Relaxed structures: BiNbO4

In BiNbO4, one O atom in 16 (site 6 of 8) was replaced by Si or S. All runs used one cell of 24 atoms, in which the atoms and the lattice relaxed.

BiNbO4 (P-1), relaxed in r2SCANh:
{"group": "P-1", "cell": {"a": 5.531, "b": 7.627, "c": 7.978, "alpha": 102.34, "beta": 90.29, "gamma": 92.87}, "sites": [["Bi", "2i", 0.2176, 0.1662, 0.872], ["Bi", "2i", 0.265, 0.1222, 0.3704], ["Nb", "2i", 0.2553, 0.6749, 0.822], ["Nb", "2i", 0.2768, 0.6558, 0.3216], ["O", "2i", 0.0387, 0.8449, 0.3502], ["O", "2i", 0.0589, 0.8943, 0.8233], ["O", "2i", 0.0623, 0.4541, 0.2806], ["O", "2i", 0.2046, 0.6708, 0.0474], ["O", "2i", 0.3401, 0.6816, 0.5517], ["O", "2i", 0.4212, 0.4484, 0.7692], ["O", "2i", 0.46, 0.1696, 0.1407], ["O", "2i", 0.4947, 0.1035, 0.6784]]}

Si substituting for O (site 6 of 8) in BiNbO4 (P-1), 1 in 16, relaxed in HSE06:
24
Lattice="5.7342 -0.3291 0.0626 -0.0495 8.1553 -0.1932 0.005 1.6531 7.6329" pbc="T T T"
O 4.027 2.925 0.356
Bi 1.539 1.131 0.73
Si 2.536 3.57 1.015
O 2.903 6.829 1.101
O 5.609 6.734 1.27
Nb 1.357 5.892 1.475
O 0.102 4.389 2.116
O 5.495 1.153 2.403
Nb 4.539 2.817 2.467
O 2.983 1.149 2.681
Bi 4.216 7.539 2.874
O 1.579 6.301 3.377
O 4.123 3.161 4.27
Bi 1.782 1.723 4.543
O 0.123 8.328 4.734
O 2.783 8.197 5.057
Nb 1.541 6.551 5.3
O 0.016 5.32 5.556
O 2.945 5.504 5.734
Nb 4.344 3.797 6.125
O 2.675 2.822 6.385
O 5.363 2.315 6.736
Bi 4.772 8.221 6.699
O 0.928 7.385 7.022

Si substituting for O (site 6 of 8) in BiNbO4 (P-1), 1 in 16, relaxed in PBEsol:
24
Lattice="5.6713 -0.3294 0.0663 -0.0504 8.1496 -0.1546 0.0122 1.6873 7.5941" pbc="T T T"
O 3.977 2.895 0.394
Bi 1.472 1.092 0.709
Si 2.452 3.56 1.013
O 2.909 6.883 0.998
O 5.569 6.753 1.328
Nb 1.386 5.911 1.502
O 0.146 4.4 2.111
O 5.471 1.165 2.505
Nb 4.498 2.817 2.452
O 2.945 1.168 2.661
Bi 4.15 7.518 3.013
O 1.693 6.339 3.375
O 4.037 3.234 4.234
Bi 1.694 1.751 4.463
O 0.12 8.242 4.697
O 2.798 8.26 5.072
Nb 1.524 6.574 5.335
O 0.102 5.28 5.508
O 3.023 5.58 5.764
Nb 4.259 3.832 6.092
O 2.577 2.905 6.327
O 5.256 2.3 6.728
Bi 4.618 8.234 6.768
O 0.926 7.397 7.021

Si substituting for O (site 6 of 8) in BiNbO4 (P-1), 1 in 16, relaxed in r2SCAN:
24
Lattice="5.7216 -0.3274 0.0623 -0.0478 8.1434 -0.1857 0.0051 1.6583 7.6574" pbc="T T T"
O 4.029 2.925 0.361
Bi 1.516 1.112 0.734
Si 2.53 3.565 1.01
O 2.911 6.861 1.057
O 5.593 6.725 1.283
Nb 1.373 5.891 1.479
O 0.111 4.396 2.148
O 5.49 1.15 2.439
Nb 4.524 2.818 2.489
O 2.957 1.148 2.701
Bi 4.196 7.511 2.926
O 1.634 6.323 3.379
O 4.087 3.166 4.29
Bi 1.734 1.74 4.546
O 0.109 8.284 4.736
O 2.79 8.228 5.088
Nb 1.544 6.546 5.325
O 0.073 5.273 5.551
O 3.007 5.536 5.758
Nb 4.325 3.795 6.151
O 2.639 2.852 6.405
Bi 4.711 8.192 6.741
O 5.332 2.279 6.768
O 0.934 7.375 7.044

Si substituting for O (site 6 of 8) in BiNbO4 (P-1), 1 in 16, relaxed in r2SCAN+D3(BJ)-ATM:
24
Lattice="5.6934 -0.3269 0.0621 -0.0492 8.1046 -0.1765 0.0051 1.6587 7.6469" pbc="T T T"
O 4.025 2.908 0.366
Bi 1.498 1.099 0.737
Si 2.52 3.548 1.008
O 2.901 6.848 1.038
O 5.559 6.688 1.289
Nb 1.372 5.867 1.48
O 0.126 4.375 2.165
O 5.467 1.139 2.452
Nb 4.499 2.805 2.492
O 2.936 1.145 2.7
Bi 4.166 7.468 2.948
O 1.653 6.308 3.374
O 4.045 3.162 4.285
Bi 1.708 1.753 4.532
O 0.106 8.234 4.734
O 2.78 8.215 5.09
Nb 1.534 6.526 5.323
O 0.091 5.235 5.53
O 3.018 5.537 5.761
Nb 4.296 3.783 6.146
O 2.609 2.857 6.396
Bi 4.66 8.145 6.748
O 5.294 2.257 6.755
O 0.93 7.337 7.041

Si substituting for O (site 6 of 8) in BiNbO4 (P-1), 1 in 16, relaxed in r2SCANh:
24
Lattice="5.7192 -0.3154 0.0589 -0.0322 8.114 -0.1846 0.0038 1.6531 7.6458" pbc="T T T"
O 4.031 2.92 0.358
Bi 1.529 1.11 0.726
Si 2.533 3.551 1.007
O 2.917 6.818 1.096
O 5.597 6.712 1.272
Nb 1.373 5.866 1.476
O 0.113 4.373 2.141
O 5.49 1.15 2.419
Nb 4.528 2.812 2.479
O 2.97 1.147 2.696
Bi 4.22 7.494 2.904
O 1.599 6.296 3.382
O 4.105 3.157 4.282
Bi 1.751 1.745 4.541
O 0.129 8.287 4.744
O 2.789 8.19 5.07
Nb 1.55 6.535 5.308
O 0.05 5.283 5.56
O 2.983 5.502 5.744
Nb 4.332 3.798 6.134
O 2.661 2.822 6.396
Bi 4.744 8.189 6.72
O 5.349 2.298 6.751
O 0.944 7.365 7.034

S substituting for O (site 6 of 8) in BiNbO4 (P-1), 1 in 16, relaxed in HSE06:
24
Lattice="5.6174 -0.2527 0.0311 0.0469 7.9562 -0.1597 -0.0187 1.6427 7.7856" pbc="T T T"
O 4.904 2.347 0.309
Bi 1.347 1.387 0.961
O 2.712 6.78 1.071
S 2.451 3.677 1.293
Nb 1.109 5.789 1.271
O 5.566 7.03 1.305
O 5.308 4.47 2.228
O 3.064 1.193 2.525
Nb 4.365 2.898 2.606
O 0.131 1.883 2.806
Bi 3.888 7.227 2.818
O 1.796 6.105 3.435
O 3.89 3.243 4.306
Bi 1.485 1.84 4.885
O 0.231 7.853 4.923
O 2.814 8.042 5.163
Nb 1.519 6.283 5.255
O 0.31 4.932 5.522
O 3.159 5.447 5.96
O 5.369 2.031 6.289
Nb 4.225 3.841 6.391
Bi 4.471 8.109 6.59
O 2.749 2.72 6.694
O 0.882 7.027 7.279

S substituting for O (site 6 of 8) in BiNbO4 (P-1), 1 in 16, relaxed in PBEsol:
24
Lattice="5.5928 -0.3162 0.0604 -0.0441 7.9575 -0.1519 0.0045 1.6475 7.6335" pbc="T T T"
O 4.822 2.309 0.398
Bi 1.235 1.342 0.863
O 2.742 6.827 0.958
S 2.374 3.655 1.295
Nb 1.175 5.813 1.282
O 5.539 6.947 1.257
O 5.289 4.426 2.263
Nb 4.287 2.89 2.541
O 2.854 1.199 2.58
O 5.526 1.452 2.856
Bi 3.869 7.331 2.869
O 1.834 6.105 3.32
O 3.771 3.221 4.272
Bi 1.503 1.799 4.688
O 0.201 7.806 4.782
O 2.797 8.024 5.066
Nb 1.5 6.262 5.193
O 0.308 4.87 5.391
O 3.156 5.44 5.878
O 5.295 1.974 6.237
Nb 4.176 3.767 6.279
O 2.652 2.714 6.605
Bi 4.406 7.991 6.58
O 0.921 6.984 7.112

S substituting for O (site 6 of 8) in BiNbO4 (P-1), 1 in 16, relaxed in r2SCAN:
24
Lattice="5.6195 -0.252 0.0387 0.0473 7.9486 -0.1565 -0.0077 1.6436 7.7588" pbc="T T T"
O 4.923 2.355 0.346
Bi 1.332 1.351 0.932
O 2.731 6.805 1.037
S 2.446 3.672 1.288
Nb 1.14 5.787 1.272
O 5.579 7.038 1.283
O 5.309 4.496 2.252
O 3.033 1.197 2.552
Nb 4.361 2.907 2.6
O 0.108 1.859 2.817
Bi 3.91 7.234 2.844
O 1.823 6.102 3.397
O 3.872 3.248 4.318
Bi 1.489 1.853 4.84
O 0.228 7.831 4.88
O 2.827 8.043 5.134
Nb 1.523 6.279 5.242
O 0.343 4.881 5.491
O 3.193 5.467 5.948
O 5.38 2.022 6.299
Nb 4.239 3.84 6.383
Bi 4.468 8.086 6.602
O 2.755 2.718 6.701
O 0.897 7.012 7.233

S substituting for O (site 6 of 8) in BiNbO4 (P-1), 1 in 16, relaxed in r2SCANh:
24
Lattice="5.6095 -0.2421 0.0325 0.0604 7.925 -0.1543 -0.0135 1.6408 7.7527" pbc="T T T"
O 4.918 2.357 0.334
Bi 1.341 1.355 0.939
O 2.722 6.778 1.053
S 2.449 3.665 1.283
Nb 1.129 5.77 1.272
O 5.569 7.029 1.285
O 5.297 4.488 2.237
O 3.057 1.192 2.53
Nb 4.364 2.896 2.594
O 0.134 1.862 2.806
Bi 3.907 7.201 2.831
O 1.805 6.088 3.403
O 3.885 3.237 4.306
Bi 1.482 1.858 4.849
O 0.227 7.819 4.884
O 2.818 8.028 5.132
Nb 1.517 6.269 5.235
O 0.342 4.877 5.494
O 3.184 5.452 5.936
O 5.38 2.027 6.292
Nb 4.232 3.842 6.373
Bi 4.464 8.084 6.585
O 2.763 2.708 6.687
O 0.889 7.004 7.232
